Computed properties of Nb2Ni (Fmmm)

This crystal was built from Nb2Pd (Fmmm) by replacing Pd by Ni.

Our DFT code relaxed the cell in r2SCAN, with our DFT code's soft PAW datasets, plane waves to 500 eV, Gaussian smearing of 0.1 eV. A copy was also relaxed with the hybrid HSE06 (our DFT code) and PBEsol (our DFT code).

Computing times, on virtual CPUs of a shared AMD EPYC server
Method | k-points | One run
r2SCAN (our DFT code) | 12×12×12 | 44 s on 1 CPU
PBEsol (our DFT code) | 12×12×12 | 30 s on 1 CPU
r2SCAN (our DFT code, second run) | 12×12×12 | 27 s on 1 CPU
TM (VASP) | 12×12×12 | not given
HSE06 (our DFT code) | 10×10×10 | 30 s on 4 CPUs
HISS (our DFT code) | 10×10×10 | 38 s on 4 CPUs
RPA@r2SCAN (VASP) | n/a | not given
One run is the wall time to compute the 3-atom cell from scratch, at fixed geometry with those k-points, plus any analysis of its bands, orbitals and charges, which differs between methods. The RPA's time for a cell covers about twenty starts of its program, on the primitive cell and several k-meshes, which count as one run.

The properties listed below are for a state with no moment on Ni. HSE06 tends to make a metal's bands too wide and its moments too large, so a GGA is often nearer to measurement. The density of states is a broadened average over interpolated bands, and can be 20% or more from the value at the Fermi level itself.

data_Nb2Ni
_symmetry_space_group_name_H-M 'Fmmm'
_symmetry_Int_Tables_number 69
_cell_length_a 3.556
_cell_length_b 4.192
_cell_length_c 12.384
_cell_angle_alpha 90
_cell_angle_beta 90
_cell_angle_gamma 90
loop_
_atom_site_label
_atom_site_fract_x
_atom_site_fract_y
_atom_site_fract_z
Nb1 0 0 0.3457
Ni1 0 0 0

Formation energy (eV/atom): r2SCAN gives −0.096, HSE06 gives −0.076, PBEsol gives −0.117
Volume per atom (Å³): r2SCAN gives 15.38, HSE06 gives 15.23, PBEsol gives 15.06
Bulk modulus (GPa): r2SCAN gives 191, HSE06 gives 196, PBEsol gives 198
Density of states at E_F (states/eV per atom): r2SCAN gives 0.79, HSE06 gives 0.61, PBEsol gives 0.80
Shear modulus (GPa): r2SCAN gives 64, HSE06 gives 64, PBEsol gives 68
Debye temperature from elasticity (K): r2SCAN gives 363, HSE06 gives 364, PBEsol gives 374

It has no band gap in r2SCAN, and the states at the Fermi level are mainly Nb d and Ni d. It has none in HSE06 or HISS either.

At 0 K, PBEsol finds no imaginary vibration at the zone centre. The RPA's numerical error is about 5 meV per atom in a crystal with a clear gap and 15 in one without, or at times three times that, so it doesn't resolve smaller differences. Its formation energies count from magnetic elements whose own energies can be 0.1 to 0.2 eV per atom off. In RPA@r2SCAN (VASP), at the r2SCAN geometry, this crystal's formation energy from the elements is −0.081 eV/atom.